Computed properties of SnC2N2Te2 (P-1)

SnC2N2Te2 was built from SnC2N2S2 (P-1) by replacing S by Te.

VASP relaxed the cell in r2SCAN+rVV10, with PBE PAW potentials (C, N, Sn_d, Te), a 520 eV cutoff, Gaussian smearing of 0.02 eV. That geometry also served for the hybrid HSE06 (VASP). A copy was also relaxed with rev-vdW-DF2 (VASP).

Computing times, on virtual CPUs of a shared Intel Xeon server
Method | k-points | One run
r2SCAN+rVV10 (VASP) | 5×4×3 | 5 min on 8 CPUs
rev-vdW-DF2 (VASP) | 5×4×3 | 3.6 min on 6 CPUs
LAK (VASP) | 5×4×3 | 7.5 min on 4 CPUs
DD-r2SCANH (VASP) | 3×3×2 | 3.7 min on 16 CPUs
HSE06 (VASP) | 4×3×2 | 15 min on 16 CPUs
One run is the wall time to compute the 14-atom cell from scratch, at fixed geometry with those k-points, plus any analysis of its bands, orbitals and charges, which differs between methods. One run of DD-r2SCANH (VASP) leaves out the run for its permittivity. Semilocal runs correct the energies, forces and stresses of HSE06 (VASP) for a coarse k-mesh, and a single run's time leaves them out.

Spin-orbit coupling is left out of the properties listed below, though the crystal holds Te. The formation energy's elemental references include diamond-cubic C. The HSE06 k-mesh is coarse, which can put its gap about 0.05 eV off.

The crystal is triclinic (P-1). Its primitive cell in extended XYZ format, in Å:
14
Lattice="5.1659 0.0011 0.0141 -0.3509 6.0337 0.0585 -1.2433 -1.9846 10.7668" pbc="T T T"
C -0.289 1.054 9.34
C 3.86 2.996 1.499
C 0.008 3.538 5.542
C 3.564 0.512 5.298
N -0.716 3.545 6.463
N 4.288 0.505 4.377
N -0.559 2.168 9.092
N 4.131 1.882 1.747
Te 0.22 -0.856 9.716
Te 3.352 4.906 1.123
Te 1.317 3.609 4.017
Te 2.255 0.442 6.823
Sn 0.604 0.458 2.707
Sn 2.968 3.592 8.132

Method | Band gap (eV) | Formation energy (eV/atom) | Volume per atom (Å³) | Harmonic-mean electron mass (m_e)
r2SCAN+rVV10 | 1.86 | 0.368 | 24.02 | n/a
HSE06 | 2.29 | n/a | n/a | n/a
rev-vdW-DF2 | 1.56 | 0.378 | 24.11 | 1.119

In r2SCAN+rVV10 the gap is indirect; the valence edge is mainly Te p. Local-orbital LDA in the program SIESTA disagrees on the volume per atom, giving 22.07 Å³.

In r2SCAN+rVV10 it is unstable against its elements.